MgNi2H3 (Cmce)

The starting structure is a calculated one from the Open Quantum Materials Database.

How was it computed?
The geometry is from r2SCAN (VASP, 520 eV cutoff) under symmetry constraints. Single-point runs followed with the hybrid HSE06 (VASP).

Computing times, on virtual CPUs of a shared Intel Xeon server
Method | k-points | One run
r2SCAN (VASP) | 8×8×7 | not given
r2SCAN (GPAW) | 8×8×7 | 3.2 min on 8 CPUs
r2SCAN+rVV10 (VASP) | 8×8×7 | not given
HSE06 (VASP) | 8×8×8 | not given
One run is the wall time to compute the 12-atom cell from scratch, at fixed geometry with those k-points, plus any analysis of its bands, orbitals and charges, which differs between methods. HSE06 (VASP) takes its exact exchange from every second k-point along each axis.

The properties listed below are for a state with no moment on Ni. HSE06 tends to make a metal's bands too wide and its moments too large, so a GGA is often nearer to measurement. The density of states is a broadened average over interpolated bands, and can be 20% or more from the value at the Fermi level itself.

Where are the atoms?
The crystal is orthorhombic (Cmce). Its primitive cell in POSCAR format:
MgNi2H3
1.0
2.2302 -4.3782 0
2.2302 4.3782 0
0 0 4.6381
H Mg Ni
6 2 4
Direct
0 0 0.5
0.5 0.5 0
0.4624 0.0376 0.75
0.5376 0.9624 0.25
0.0376 0.4624 0.25
0.9624 0.5376 0.75
0.5 0.5 0.5
0 0 0
0.3156 0.6844 0.949
0.6844 0.3156 0.051
0.1844 0.8156 0.449
0.8156 0.1844 0.551

What is known of its stability?
At 0 K, PBEsol in the program VASP finds no imaginary vibration at the zone centre.

What does the calculation predict?
Method | Formation energy (eV/atom) | Volume per atom (Å³) | Density of states within 0.4 eV of E_F (states/eV per atom)
r2SCAN | −0.214 | 7.55 | 0.26
HSE06 | n/a | n/a | 0.13

It has no band gap in r2SCAN, and the states at the Fermi level are mainly Ni d. It has none in HSE06 either. Local-orbital PBEsol in the program SIESTA disagrees on the formation energy, giving −0.342 eV/atom.

What has been measured?
The measured lattice constant a is 4.59 Å (quoted by Wan et al., 2017), while r2SCAN gives 4.460 Å. The measured lattice constant c is 4.686 Å (quoted by Wan et al., 2017), while r2SCAN gives 4.638 Å. The measured lattice constant b is 8.794 Å (quoted by Wan et al., 2017), while r2SCAN gives 8.756 Å. The measured volume per atom is 7.88 Å³ (quoted by Wan et al., 2017), while r2SCAN gives 7.55 Å³.